Relaxed structures: LiH3O2

In LiH3O2, one O atom in 16 (3-fold site) was replaced by N, F or P. All runs used one cell of 48 atoms, in which the atoms and the lattice relaxed.

LiH3O2 (C2/m), relaxed in r2SCAN+D3(BJ):
{"group": "C2/m", "cell": {"a": 7.25, "b": 8.197, "c": 3.121, "beta": 109.28}, "sites": [["H", "4i", 0.2391, 0, 0.8114], ["H", "8j", 0.1128, 0.3687, 0.6453], ["Li", "4g", 0, 0.1524, 0], ["O", "4h", 0, 0.2935, 0.5], ["O", "4i", 0.2156, 0, 0.0985]]}

N substituting for O (3-fold site) in LiH3O2 (C2/m), 1 in 16, spin-polarized, relaxed in r2SCAN+D3(BJ):
48
Lattice="1.4573 -4.1085 5.9352 1.4573 4.1085 5.9352 -7.3027 0 -0.0018" pbc="T T T"
N -5.647 0 0.268
H -1.976 0 0.604
H -3.461 -1.203 1.909
H -3.461 1.203 1.909
H -6.404 0 2.515
O -2.494 0 2.667
Li -1.085 -1.252 2.986
Li -1.085 1.252 2.986
O 0.387 0 3.334
H -3.042 0 3.462
H -5.958 -1.108 4.092
H -5.958 1.108 4.092
O -1.634 -2.425 4.444
O -1.634 2.425 4.444
O -5.292 -1.728 4.516
O -5.292 1.728 4.516
H -0.998 -3.047 4.907
H -4.613 -1.096 4.918
H -4.613 1.096 4.918
H -0.998 3.047 4.907
H -0.206 0 5.372
O -3.653 0 5.608
Li -2.171 -1.244 5.919
Li -2.171 1.244 5.919
Li 1.374 -2.834 5.97
Li 1.374 2.834 5.97
O -0.694 0 6.205
H -4.077 0 6.476
H -3.716 -3.304 6.659
H -3.716 3.304 6.659
H 0.242 -1.081 7.012
H 0.242 1.081 7.012
O 0.912 -1.695 7.445
O 0.912 1.695 7.445
O -2.59 -2.188 7.494
O -2.59 2.188 7.494
H 1.57 -1.071 7.881
H 1.57 1.071 7.881
H -1.48 0 8.233
O -4.793 0 8.668
Li -3.345 -1.259 8.929
Li -3.345 1.259 8.929
O -1.841 0 9.129
H 2.015 0 9.498
H -0.819 -1.084 9.909
H -0.819 1.084 9.909
H -2.363 0 11.188
O 1.428 0 11.638

N substituting for O (3-fold site) in LiH3O2 (C2/m), 1 in 16, spin-polarized, relaxed in rVV10:
48
Lattice="1.4637 -4.164 5.9536 1.4637 4.164 5.9536 -7.4783 0 0.0334" pbc="T T T"
N -5.8 0 0.329
H -1.988 0 0.597
H -3.555 -1.231 1.916
H -3.555 1.231 1.916
H -6.62 0 2.566
O -2.545 0 2.665
Li -1.128 -1.267 3.004
Li -1.128 1.267 3.004
O 0.356 0 3.369
H -3.101 0 3.468
H -6.126 -1.136 4.149
H -6.126 1.136 4.149
O -1.691 -2.443 4.474
O -1.691 2.443 4.474
O -5.443 -1.764 4.558
O -5.443 1.764 4.558
H -1.032 -3.071 4.918
H -4.743 -1.126 4.94
H -4.743 1.126 4.94
H -1.032 3.071 4.918
H -0.269 0 5.406
O -3.748 0 5.618
Li 1.38 -2.875 5.986
Li -2.253 -1.258 5.959
Li -2.253 1.258 5.959
Li 1.38 2.875 5.986
O -0.756 0 6.254
H -4.178 0 6.496
H -3.857 -3.351 6.739
H -3.857 3.351 6.739
H 0.212 -1.109 7.053
H 0.212 1.109 7.053
O -2.693 -2.207 7.538
O 0.899 -1.731 7.472
O 0.899 1.731 7.472
O -2.693 2.207 7.538
H 1.577 -1.1 7.89
H 1.577 1.1 7.89
H -1.578 0 8.312
O -4.927 0 8.701
Li -3.468 -1.275 8.975
Li -3.468 1.275 8.975
O -1.947 0 9.218
H 2.057 0 9.51
H -0.893 -1.111 9.98
H -0.893 1.111 9.98
H -2.506 0 11.274
O 1.437 0 11.659

F substituting for O (3-fold site) in LiH3O2 (C2/m), 1 in 16, relaxed in r2SCAN+D3(BJ):
48
Lattice="1.5489 -4.1095 5.9088 1.5489 4.1095 5.9088 -7.706 0 -0.0103" pbc="T T T"
F -6.306 0 0.41
H -1.871 0 0.552
H -3.715 -1.083 1.889
H -3.715 1.083 1.889
H -6.889 0 2.342
O -2.667 0 2.599
Li -1.121 -1.232 2.902
Li -1.121 1.232 2.902
O 0.354 0 3.203
H -3.092 0 3.47
H -6.36 -1.01 4.016
H -6.36 1.01 4.016
O -5.671 -1.632 4.409
O -5.671 1.632 4.409
O -1.395 -2.32 4.508
O -1.395 2.32 4.508
H -4.929 -1.054 4.741
H -4.929 1.054 4.741
H -0.715 -2.932 4.941
H -0.715 2.932 4.941
H -0.373 0 5.384
O -3.769 0 5.495
Li -6.149 -2.811 5.901
Li -2.259 -1.234 5.914
Li -2.259 1.234 5.914
Li -6.149 2.811 5.901
O -0.81 0 6.247
H -4.275 0 6.32
H -3.517 -3.033 6.974
H 0.174 -1.086 6.963
H 0.174 1.086 6.963
H -3.517 3.033 6.974
O 0.889 -1.697 7.336
O 0.889 1.697 7.336
O -2.869 -2.426 7.387
O -2.869 2.426 7.387
H 1.556 -1.058 7.725
H 1.556 1.058 7.725
O -5.116 0 8.412
Li -3.742 -1.34 8.786
Li -3.742 1.34 8.786
H -1.634 0 9.316
H 2.121 0 9.271
O -2.615 0 9.578
H -0.405 -1.108 9.942
H -0.405 1.108 9.942
H -2.626 0 10.56
O 1.718 0 11.536

F substituting for O (3-fold site) in LiH3O2 (C2/m), 1 in 16, relaxed in rVV10:
48
Lattice="1.5554 -4.1884 5.949 1.5554 4.1884 5.949 -7.7875 0 0.0025" pbc="T T T"
F -6.371 0 0.403
H -1.909 0 0.53
H -3.761 -1.115 1.899
H -3.761 1.115 1.899
H -6.954 0 2.387
O -2.686 0 2.61
Li -1.126 -1.239 2.925
Li -1.126 1.239 2.925
O 0.357 0 3.242
H -3.122 0 3.49
H -6.42 -1.05 4.068
H -6.42 1.05 4.068
O -5.723 -1.687 4.453
O -5.723 1.687 4.453
O -1.447 -2.332 4.551
O -1.447 2.332 4.551
H -4.973 -1.1 4.788
H -4.973 1.1 4.788
H -0.764 -2.981 4.954
H -0.764 2.981 4.954
O -3.813 0 5.55
H -0.391 0 5.45
Li -6.231 -2.877 5.949
Li -6.231 2.877 5.949
Li -2.297 -1.24 5.985
Li -2.297 1.24 5.985
O -0.832 0 6.325
H -4.334 0 6.38
H -3.576 -3.077 7.022
H 0.172 -1.124 7.029
H 0.172 1.124 7.029
H -3.576 3.077 7.022
O -2.918 -2.463 7.442
O 0.897 -1.746 7.397
O 0.897 1.746 7.397
O -2.918 2.463 7.442
H 1.578 -1.099 7.777
H 1.578 1.099 7.777
O -5.164 0 8.485
Li -3.787 -1.363 8.85
Li -3.787 1.363 8.85
H -1.644 0 9.32
H 2.148 0 9.34
O -2.612 0 9.611
H -0.518 -1.217 10.059
H -0.518 1.217 10.059
H -2.611 0 10.609
O 1.703 0 11.585

P substituting for O (3-fold site) in LiH3O2 (C2/m), 1 in 16, spin-polarized, relaxed in r2SCAN+D3(BJ):
48
Lattice="1.6185 -4.0989 6.0485 1.6185 4.0989 6.0485 -7.6255 0 -0.1179" pbc="T T T"
P -6.113 0 0.348
H -2.234 0 0.473
H -3.341 -1.194 2.003
H -3.341 1.194 2.003
H -6.734 0 2.505
O -2.489 0 2.698
Li -1.058 -1.265 3.013
Li -1.058 1.265 3.013
H -2.979 0 3.532
O 0.381 0 3.452
H -6.183 -1.018 4.02
H -6.183 1.018 4.02
O -1.745 -2.398 4.432
O -5.517 -1.655 4.425
O -5.517 1.655 4.425
O -1.745 2.398 4.432
H -1.126 -3.045 4.88
H -4.825 -1.083 4.866
H -4.825 1.083 4.866
H -1.126 3.045 4.88
H -0.235 0 5.433
O -3.72 0 5.641
Li 1.183 -2.736 5.89
Li 1.183 2.736 5.89
Li -2.21 -1.24 5.963
Li -2.21 1.24 5.963
O -0.704 0 6.279
H -4.16 0 6.503
H 0.289 -1.014 7.124
H 0.289 1.014 7.124
H -3.1 -2.95 7.364
H -3.1 2.95 7.364
O 0.966 -1.648 7.517
O 0.966 1.648 7.517
O -2.399 -2.287 7.628
O -2.399 2.287 7.628
H 1.717 -1.084 7.843
H 1.717 1.084 7.843
H -1.334 0 8.37
O -4.741 0 8.537
Li -3.234 -1.218 9.049
Li -3.234 1.218 9.049
O -1.724 0 9.253
H 2.332 0 9.447
H -0.789 -1.098 10.009
H -0.789 1.098 10.009
H -1.959 0 11.38
O 1.46 0 11.718

P substituting for O (3-fold site) in LiH3O2 (C2/m), 1 in 16, spin-polarized, relaxed in rVV10:
48
Lattice="1.627 -4.1576 6.0802 1.627 4.1576 6.0802 -7.7615 0 -0.0928" pbc="T T T"
P -6.235 0 0.389
H -2.238 0 0.474
H -3.417 -1.223 2.007
H -3.417 1.223 2.007
H -6.878 0 2.559
O -2.529 0 2.703
Li -1.09 -1.277 3.038
Li -1.09 1.277 3.038
H -3.034 0 3.542
O 0.366 0 3.489
H -6.306 -1.054 4.077
H -6.306 1.054 4.077
O -1.789 -2.422 4.469
O -5.628 -1.7 4.472
O -5.628 1.7 4.472
O -1.789 2.422 4.469
H -1.151 -3.076 4.906
H -4.921 -1.117 4.906
H -4.921 1.117 4.906
H -1.151 3.076 4.906
H -0.271 0 5.484
O -3.795 0 5.673
Li 1.198 -2.785 5.926
Li 1.198 2.785 5.926
Li -2.268 -1.252 6.009
Li -2.268 1.252 6.009
O -0.749 0 6.338
H -4.244 0 6.544
H 0.274 -1.044 7.183
H 0.274 1.044 7.183
H -3.195 -2.985 7.414
H -3.195 2.985 7.414
O 0.966 -1.687 7.562
O 0.966 1.687 7.562
O -2.487 -2.312 7.68
O -2.487 2.312 7.68
H 1.729 -1.114 7.883
H 1.729 1.114 7.883
H -1.401 0 8.436
O -4.849 0 8.592
Li -3.324 -1.231 9.109
Li -3.324 1.231 9.109
O -1.805 0 9.326
H 2.361 0 9.491
H -0.841 -1.126 10.09
H -0.841 1.126 10.09
H -2.088 0 11.446
O 1.474 0 11.77
